Relaxed structures: TiFeTe4

Biaxial strain was applied to TiFeTe4 in the (100) plane. Positive strain is tensile. Indices refer to the conventional cell of the ordered crystal (P2/m). On the hexagonal axes of the simpler crystal in which Ti and Fe aren't told apart, (100) is of the type {0001}. The atoms and the rest of the lattice relaxed, so that the only stress is the imposed one.

TiFeTe4 (P2/m), spin-polarized, unstable to distortion according to a learned potential, relaxed in rVV10:
{"group": "P2/m", "cell": {"a": 6.392, "b": 3.844, "c": 6.452, "beta": 90.74}, "sites": [["Fe", "1a", 0, 0, 0], ["Te", "2m", 0.2644, 0, 0.6755], ["Te", "2n", 0.243, 0.5, 0.1507], ["Ti", "1f", 0, 0.5, 0.5]]}

TiFeTe4 (P2/m), -1% biaxial strain in the (100) plane, spin-polarized, relaxed in rVV10:
{"group": "P2/m", "cell": {"a": 6.388, "b": 3.805, "c": 6.467, "beta": 90.8}, "sites": [["Fe", "1a", 0, 0, 0], ["Te", "2m", 0.3243, 0, 0.7359], ["Te", "2n", 0.151, 0.5, 0.2432], ["Ti", "1e", 0.5, 0.5, 0]]}

TiFeTe4 (P2/m), -2% biaxial strain in the (100) plane, spin-polarized, relaxed in rVV10:
{"group": "P2/m", "cell": {"a": 6.323, "b": 3.767, "c": 6.558, "beta": 90.88}, "sites": [["Fe", "1a", 0, 0, 0], ["Te", "2m", 0.324, 0, 0.7366], ["Te", "2n", 0.1513, 0.5, 0.2431], ["Ti", "1e", 0.5, 0.5, 0]]}

TiFeTe4 (P2/m), -3% biaxial strain in the (100) plane, spin-polarized, relaxed in rVV10:
{"group": "P2/m", "cell": {"a": 6.259, "b": 3.728, "c": 6.686, "beta": 90.95}, "sites": [["Fe", "1a", 0, 0, 0], ["Te", "2m", 0.3235, 0, 0.7386], ["Te", "2n", 0.1518, 0.5, 0.2422], ["Ti", "1e", 0.5, 0.5, 0]]}

TiFeTe4 (P2/m), -3% biaxial strain in the (100) plane, other dimensions held, spin-polarized, relaxed in rVV10:
{"group": "P2/m", "cell": {"a": 6.259, "b": 3.728, "c": 6.392, "beta": 90.72}, "sites": [["Fe", "1a", 0, 0, 0], ["Te", "2m", 0.3248, 0, 0.7297], ["Te", "2n", 0.1504, 0.5, 0.2486], ["Ti", "1e", 0.5, 0.5, 0]]}
